Orthorhombic W2SO9 from first principles

W2SO9 was modelled from W2MoO9 (Cmmm; itself made from WO3 by substitution) by replacing Mo by S.

We optimised the atoms and lattice with plane-wave PBE, keeping the symmetry. For comparison we relaxed it with the machine-learned potential SevenNet-l3i5.

Computing times, on virtual CPUs of a shared Intel Xeon (Granite Rapids) server
Method | k-points | One run
PBE | 5×5×8 | 76 s on 1 CPU
r2SCAN | 5×5×8 | 41 s on 1 CPU
HSE06 | 3×3×4 | 4.9 min on 1 CPU
SevenNet-l3i5 | n/a | under 1 s on 1 CPU
One run is the wall time to compute the 12-atom cell from scratch, at fixed geometry with those k-points, plus any analysis of its bands, orbitals and charges, which differs between methods.

A machine-learned potential finds that this structure, once disturbed, distorts and gains at least 160 meV per atom. The density of states is a broadened average over interpolated bands, and can be 20% or more from the value at the Fermi level itself. The formation energy's elemental references include the S8 molecule.

data_W2SO9
_symmetry_space_group_name_H-M 'Cmmm'
_symmetry_Int_Tables_number 65
_cell_length_a 7.275
_cell_length_b 11.713
_cell_length_c 3.761
_cell_angle_alpha 90
_cell_angle_beta 90
_cell_angle_gamma 90
loop_
_atom_site_label
_atom_site_fract_x
_atom_site_fract_y
_atom_site_fract_z
O1 0 0.1994 0
O2 0.3391 0.0959 0
O3 0.25 0.25 0.5
O4 0 0.5 0.5
S1 0 0.5 0
W1 0.25 0.25 0

At 0 K, SevenNet-l3i5 finds it unstable, with imaginary vibration at the zone centre (down to 830i cm⁻¹).

Property | Method and value
Formation energy (eV/atom) | PBE gives −1.400
Volume per atom (Å³) | PBE gives 13.35, SevenNet-l3i5 gives 13.65
Bulk modulus (GPa) | SevenNet-l3i5 gives 172
Density of states within 0.4 eV of E_F (states/eV per atom) | PBE gives 0.15

It has no band gap in PBE, and the states at the Fermi level are mainly O p and W d.